Crystal record: LiCaBi (P63mc)

LiCaBi was modelled from LiMgBi (P63mc) by replacing Mg by Ca.

How was it computed?
r2SCAN: meta-GGA DFT (VASP), gave the structure
PBEsol: plane-wave DFT (VASP), relaxed for itself

Computing times, on virtual CPUs of a shared Intel Xeon server
Method | k-points | One run
r2SCAN (VASP) | 6×6×4 | 2.6 min on 1 CPU
PBEsol (VASP) | 6×6×4 | 63 s on 1 CPU
r2SCAN+D3(BJ) (VASP) | 6×6×4 | 3.9 min on 1 CPU
PBE0 (VASP) | 4×4×2 | 3 min on 4 CPUs
HSE06 (VASP) | 4×4×2 | 3 min on 4 CPUs
One run is the wall time to compute the 6-atom cell from scratch, at fixed geometry with those k-points, plus any analysis of its bands, orbitals and charges, which differs between methods.

Spin-orbit coupling is left out of the properties listed below, though the crystal holds Bi. For the thermal conductivity, force constants were fitted to randomly displaced supercells, with k-meshes of their own, for the phonons' Boltzmann equation with three-phonon, four-phonon and isotope scattering. The crystal is perfect, ordered and at its 0 K volume, and conduction and scattering by electrons are left out. With r2SCAN or PBEsol, half of about 90 measured crystals came within a fifth and nine in ten within a factor of 2, not counting the softest and most anharmonic, for which no value is given. Where no program gave Born charges under r2SCAN, PBEsol's were used, which in eleven tests changed a value by up to 4%. A learned potential lacks long-range dipole forces, and is typically 10 to 25% from DFT.

Where are the atoms?
The crystal is hexagonal, P63mc (No. 186), with a = 4.926 Å, c = 9.240 Å. Its sites are Li 2a (0, 0, 0.446); Ca 2b (1/3, 2/3, 0.233); Bi 2b (2/3, 1/3, 0.386).

What does the calculation predict?
Property | r2SCAN | PBEsol
Band gap (eV) | 1.38 | 0.93
Formation energy (eV/atom) | −0.795 | −0.644
Volume per atom (Å³) | 32.37 | 31.41
Mean lattice thermal conductivity at 300 K (W/(m K)) | 6.34 | n/a

In r2SCAN the gap is direct; the valence edge is mainly Bi p; the conduction edge is mainly Bi s. The machine-learned potential PET-OMAD-S+D3(BJ) disagrees on the mean lattice thermal conductivity at 300 K, giving 3.15 W/(m K). PBE0 typically makes a semiconductor's gap 0.5 eV too wide. The hybrid PBE0 in the program VASP disagrees on the band gap, giving 1.96 eV.

What has been measured?
A sample of this composition has been made, with a cell that fits Pnma (quoted by Freccero et al., 2023).

What is known of its stability?
At 0 K, PBEsol finds no imaginary vibration at the zone centre.